Relaxed structures: SrRuCoO6

The Co and Ru atoms of SrRuCoO6 were arranged in different patterns on the sites that they share. All patterns used one cell of 18 atoms with 4 of these sites, and the atoms and the lattice relaxed.

SrRuCoO6 (P312), spin-polarized, relaxed in PBEsol (GPAW):
{"group": "P312", "cell": {"a": 5.033, "c": 5.217}, "sites": [["Co", "1b", 0, 0, 0.5], ["O", "6l", 0.3275, 0.0533, 0.3014], ["Ru", "1f", "2/3", "1/3", 0.5], ["Sr", "1c", "1/3", "2/3", 0]]}
